In5GaN6 (P2/m)

In5GaN6 was derived from Sc5GaN6 (P2/m; itself made from ScN by substitution) by replacing Sc by In.

Method
We optimised the atoms and lattice with plane-wave HSE06 in our DFT code, keeping the symmetry. For comparison we relaxed it with r2SCAN (our DFT code).

Computing times, on virtual CPUs of a shared AMD EPYC server
Method | k-points | One run
HSE06 (our DFT code) | 6×10×5 | 58 s on 8 CPUs
HSE06 (VASP) | 3×5×2 | not given
r2SCAN (our DFT code) | 6×11×5 | 76 s on 1 CPU
LAK (VASP) | 6×11×5 | not given
TASK (VASP) | 6×11×5 | not given
HSE12 (our DFT code) | 4×6×3 | 79 s on 2 CPUs
One run is the wall time to compute the 12-atom cell from scratch, at fixed geometry with those k-points, plus any analysis of its bands, orbitals and charges, which differs between methods. Semilocal runs correct the energies, forces and stresses of HSE06 (VASP) for a coarse k-mesh, and a single run's time leaves them out.

A machine-learned potential finds that this structure, once disturbed, distorts and gains at least 18 meV per atom.

Properties
Method | Band gap (eV) | Formation energy (eV/atom) | Volume per atom (Å³)
HSE06 | 1.01 | 0.260 | 11.97
r2SCAN | 0.35 | 0.072 | 12.10

In HSE06 the gap is indirect; the valence edge is mainly N p; the conduction edge is mainly In s, N s and Ga s. In VASP, HSE06 gives a formation energy of 0.216 eV/atom. The hybrid HSE12 in our DFT code disagrees on the band gap, giving 1.36 eV. All-electron WC in the program FLEUR disagrees on the band gap, giving 0.00 eV.

Stability
At 0 K, PBEsol in our DFT code finds it unstable, with imaginary vibration at the zone centre (down to 28i cm⁻¹). In HSE06 it is unstable against its elements.

Structure
The crystal is monoclinic (P2/m). Its primitive cell in JSON:
{"lattice_angstrom": [[5.605, 0.0, -0.0027], [0.0, 3.2347, 0.0], [-0.0038, 0.0, 7.9254]], "species": ["N", "N", "N", "N", "N", "N", "In", "In", "In", "In", "In", "Ga"], "fractional": [[0.3422, 0.0, 0.6553], [0.8207, 0.5, 0.66], [0.6578, 0.0, 0.3447], [0.5, 0.5, 0.0], [0.1793, 0.5, 0.34], [0.0, 0.0, 0.0], [0.6645, 0.0, 0.8288], [0.1687, 0.5, 0.8308], [0.0, 0.0, 0.5], [0.8313, 0.5, 0.1692], [0.3355, 0.0, 0.1712], [0.5, 0.5, 0.5]]}